Relaxed structures: Pb2TiNbO6

In Pb2TiNbO6, one Ti atom in 4 was replaced by Zr, Ru or Hf. All runs used one cell of 40 atoms, in which the atoms and the lattice relaxed.

Pb2TiNbO6 (P4/mmm), relaxed in HSE06:
{"group": "P4/mmm", "cell": {"a": 3.99, "c": 7.959}, "sites": [["Nb", "1d", 0.5, 0.5, 0.5], ["O", "2e", 0, 0.5, 0.5], ["O", "2f", 0, 0.5, 0], ["O", "2h", 0.5, 0.5, 0.2474], ["Pb", "2g", 0, 0, 0.2333], ["Ti", "1c", 0.5, 0.5, 0]]}

Pb2TiNbO6 (P4/mmm), relaxed in HSE12s:
{"group": "P4/mmm", "cell": {"a": 3.974, "c": 7.925}, "sites": [["Nb", "1d", 0.5, 0.5, 0.5], ["O", "2e", 0, 0.5, 0.5], ["O", "2f", 0, 0.5, 0], ["O", "2h", 0.5, 0.5, 0.247], ["Pb", "2g", 0, 0, 0.2335], ["Ti", "1c", 0.5, 0.5, 0]]}

Zr substituting for Ti in Pb2TiNbO6 (P4/mmm), 1 in 4, relaxed in r2SCAN:
{"group": "I4/mmm", "cell": {"a": 8.058, "c": 16.105}, "sites": [["Nb", "4d", 0, 0.5, 0.25], ["Nb", "4e", 0, 0, 0.2513], ["O", "4e", 0, 0, 0.1287], ["O", "4e", 0, 0, 0.3773], ["O", "8g", 0, 0.5, 0.1243], ["O", "8i", 0, 0.2579, 0], ["O", "8j", 0, 0.2491, 0.5], ["O", "16n", 0, 0.2499, 0.2526], ["Pb", "16m", 0.2429, 0.2429, 0.3821], ["Ti", "2b", 0, 0, 0.5], ["Ti", "4c", 0, 0.5, 0], ["Zr", "2a", 0, 0, 0]]}

Zr substituting for Ti in Pb2TiNbO6 (P4/mmm), 1 in 4, relaxed in PBEsol:
{"group": "I4/mmm", "cell": {"a": 8.022, "c": 16.032}, "sites": [["Nb", "4d", 0, 0.5, 0.25], ["Nb", "4e", 0, 0, 0.2484], ["O", "4e", 0, 0, 0.1223], ["O", "4e", 0, 0, 0.3712], ["O", "8g", 0, 0.5, 0.1242], ["O", "8i", 0, 0.2493, 0], ["O", "8j", 0, 0.2579, 0.5], ["O", "16n", 0, 0.25, 0.2474], ["Pb", "16m", 0.2435, 0.2435, 0.1179], ["Ti", "2a", 0, 0, 0], ["Ti", "4c", 0, 0.5, 0], ["Zr", "2b", 0, 0, 0.5]]}

Zr substituting for Ti in Pb2TiNbO6 (P4/mmm), 1 in 4, relaxed in HSE06:
{"group": "I4/mmm", "cell": {"a": 8.03, "c": 16.049}, "sites": [["Nb", "4d", 0, 0.5, 0.25], ["Nb", "4e", 0, 0, 0.2486], ["O", "4e", 0, 0, 0.123], ["O", "4e", 0, 0, 0.3715], ["O", "8g", 0, 0.5, 0.1244], ["O", "8i", 0, 0.249, 0], ["O", "8j", 0, 0.2582, 0.5], ["O", "16n", 0, 0.2499, 0.2477], ["Pb", "16m", 0.2429, 0.2429, 0.1183], ["Ti", "2a", 0, 0, 0], ["Ti", "4c", 0, 0.5, 0], ["Zr", "2b", 0, 0, 0.5]]}

Zr substituting for Ti in Pb2TiNbO6 (P4/mmm), 1 in 4, relaxed in HSE12s:
{"group": "I4/mmm", "cell": {"a": 7.999, "c": 15.987}, "sites": [["Nb", "4d", 0, 0.5, 0.25], ["Nb", "4e", 0, 0, 0.2486], ["O", "4e", 0, 0, 0.1227], ["O", "4e", 0, 0, 0.3714], ["O", "8g", 0, 0.5, 0.1242], ["O", "8i", 0, 0.249, 0], ["O", "8j", 0, 0.2584, 0.5], ["O", "16n", 0, 0.2499, 0.2476], ["Pb", "16m", 0.2431, 0.2431, 0.1184], ["Ti", "2a", 0, 0, 0], ["Ti", "4c", 0, 0.5, 0], ["Zr", "2b", 0, 0, 0.5]]}

Ru substituting for Ti in Pb2TiNbO6 (P4/mmm), 1 in 4, relaxed in r2SCAN:
{"group": "I4/mmm", "cell": {"a": 8.006, "c": 16.01}, "sites": [["Nb", "4d", 0, 0.5, 0.25], ["Nb", "4e", 0, 0, 0.2496], ["O", "4e", 0, 0, 0.1241], ["O", "4e", 0, 0, 0.3721], ["O", "8g", 0, 0.5, 0.1249], ["O", "8i", 0, 0.2484, 0], ["O", "8j", 0, 0.2587, 0.5], ["O", "16n", 0, 0.2507, 0.2488], ["Pb", "16m", 0.2471, 0.2471, 0.3857], ["Ru", "2b", 0, 0, 0.5], ["Ti", "2a", 0, 0, 0], ["Ti", "4c", 0, 0.5, 0]]}

Ru substituting for Ti in Pb2TiNbO6 (P4/mmm), 1 in 4, relaxed in PBEsol:
{"group": "I4/mmm", "cell": {"a": 7.97, "c": 15.912}, "sites": [["Nb", "4d", 0, 0.5, 0.25], ["Nb", "4e", 0, 0, 0.2509], ["O", "4e", 0, 0, 0.1243], ["O", "4e", 0, 0, 0.3738], ["O", "8g", 0, 0.5, 0.1245], ["O", "8i", 0, 0.2484, 0], ["O", "8j", 0, 0.2565, 0.5], ["O", "16n", 0, 0.2506, 0.2489], ["Pb", "16m", 0.2488, 0.2488, 0.3852], ["Ru", "2b", 0, 0, 0.5], ["Ti", "2a", 0, 0, 0], ["Ti", "4c", 0, 0.5, 0]]}

Ru substituting for Ti in Pb2TiNbO6 (P4/mmm), 1 in 4, relaxed in HSE06:
{"group": "I4/mmm", "cell": {"a": 7.982, "c": 15.961}, "sites": [["Nb", "4d", 0, 0.5, 0.25], ["Nb", "4e", 0, 0, 0.2485], ["O", "4e", 0, 0, 0.1237], ["O", "4e", 0, 0, 0.3705], ["O", "8g", 0, 0.5, 0.125], ["O", "8i", 0, 0.2484, 0], ["O", "8j", 0, 0.2609, 0.5], ["O", "16n", 0, 0.2509, 0.2485], ["Pb", "16m", 0.2451, 0.2451, 0.3856], ["Ru", "2b", 0, 0, 0.5], ["Ti", "2a", 0, 0, 0], ["Ti", "4c", 0, 0.5, 0]]}

Ru substituting for Ti in Pb2TiNbO6 (P4/mmm), 1 in 4, relaxed in HSE12s:
{"group": "I4/mmm", "cell": {"a": 7.953, "c": 15.904}, "sites": [["Nb", "4d", 0, 0.5, 0.25], ["Nb", "4e", 0, 0, 0.2479], ["O", "4e", 0, 0, 0.1233], ["O", "4e", 0, 0, 0.3699], ["O", "8g", 0, 0.5, 0.1249], ["O", "8i", 0, 0.2485, 0], ["O", "8j", 0, 0.2616, 0.5], ["O", "16n", 0, 0.2509, 0.2483], ["Pb", "16m", 0.2444, 0.2444, 0.3857], ["Ru", "2b", 0, 0, 0.5], ["Ti", "2a", 0, 0, 0], ["Ti", "4c", 0, 0.5, 0]]}

Hf substituting for Ti in Pb2TiNbO6 (P4/mmm), 1 in 4, relaxed in r2SCAN:
{"group": "I4/mmm", "cell": {"a": 8.051, "c": 16.091}, "sites": [["Hf", "2b", 0, 0, 0.5], ["Nb", "4d", 0, 0.5, 0.25], ["Nb", "4e", 0, 0, 0.2489], ["O", "4e", 0, 0, 0.1231], ["O", "4e", 0, 0, 0.3723], ["O", "8g", 0, 0.5, 0.1242], ["O", "8i", 0, 0.2493, 0], ["O", "8j", 0, 0.2565, 0.5], ["O", "16n", 0, 0.2498, 0.2478], ["Pb", "16m", 0.2433, 0.2433, 0.1179], ["Ti", "2a", 0, 0, 0], ["Ti", "4c", 0, 0.5, 0]]}

Hf substituting for Ti in Pb2TiNbO6 (P4/mmm), 1 in 4, relaxed in PBEsol:
{"group": "I4/mmm", "cell": {"a": 8.017, "c": 16.019}, "sites": [["Hf", "2b", 0, 0, 0.5], ["Nb", "4d", 0, 0.5, 0.25], ["Nb", "4e", 0, 0, 0.2486], ["O", "4e", 0, 0, 0.1226], ["O", "4e", 0, 0, 0.372], ["O", "8g", 0, 0.5, 0.1241], ["O", "8i", 0, 0.2494, 0], ["O", "8j", 0, 0.2568, 0.5], ["O", "16n", 0, 0.2499, 0.2478], ["Pb", "16m", 0.2436, 0.2436, 0.118], ["Ti", "2a", 0, 0, 0], ["Ti", "4c", 0, 0.5, 0]]}

Hf substituting for Ti in Pb2TiNbO6 (P4/mmm), 1 in 4, relaxed in HSE06:
{"group": "I4/mmm", "cell": {"a": 8.026, "c": 16.043}, "sites": [["Hf", "2b", 0, 0, 0.5], ["Nb", "4d", 0, 0.5, 0.25], ["Nb", "4e", 0, 0, 0.2487], ["O", "4e", 0, 0, 0.1234], ["O", "4e", 0, 0, 0.3721], ["O", "8g", 0, 0.5, 0.1244], ["O", "8i", 0, 0.249, 0], ["O", "8j", 0, 0.2574, 0.5], ["O", "16n", 0, 0.2498, 0.2481], ["Pb", "16m", 0.243, 0.243, 0.1183], ["Ti", "2a", 0, 0, 0], ["Ti", "4c", 0, 0.5, 0]]}

Hf substituting for Ti in Pb2TiNbO6 (P4/mmm), 1 in 4, relaxed in HSE12s:
{"group": "I4/mmm", "cell": {"a": 7.995, "c": 15.982}, "sites": [["Hf", "2b", 0, 0, 0.5], ["Nb", "4d", 0, 0.5, 0.25], ["Nb", "4e", 0, 0, 0.2487], ["O", "4e", 0, 0, 0.1232], ["O", "4e", 0, 0, 0.372], ["O", "8g", 0, 0.5, 0.1243], ["O", "8i", 0, 0.249, 0], ["O", "8j", 0, 0.2576, 0.5], ["O", "16n", 0, 0.2498, 0.248], ["Pb", "16m", 0.243, 0.243, 0.1183], ["Ti", "2a", 0, 0, 0], ["Ti", "4c", 0, 0.5, 0]]}
